Relaxed structures: Mn2SeTe

In Mn2SeTe, every Mn atom was replaced by Fe, Ni, Zn or Cd. Each began in the structure of Mn2SeTe, and the atoms and the lattice relaxed within its symmetry.

Zn2SeTe (C222), held on the lattice of Mn2SeTe, relaxed in PBEsol (GPAW):
{"group": "C222", "cell": {"a": 5.795, "b": 5.97, "c": 5.928}, "sites": [["Se", "2b", 0, 0.5, 0], ["Te", "2d", 0, 0, 0.5], ["Zn", "4k", 0.25, 0.25, 0.7674]]}
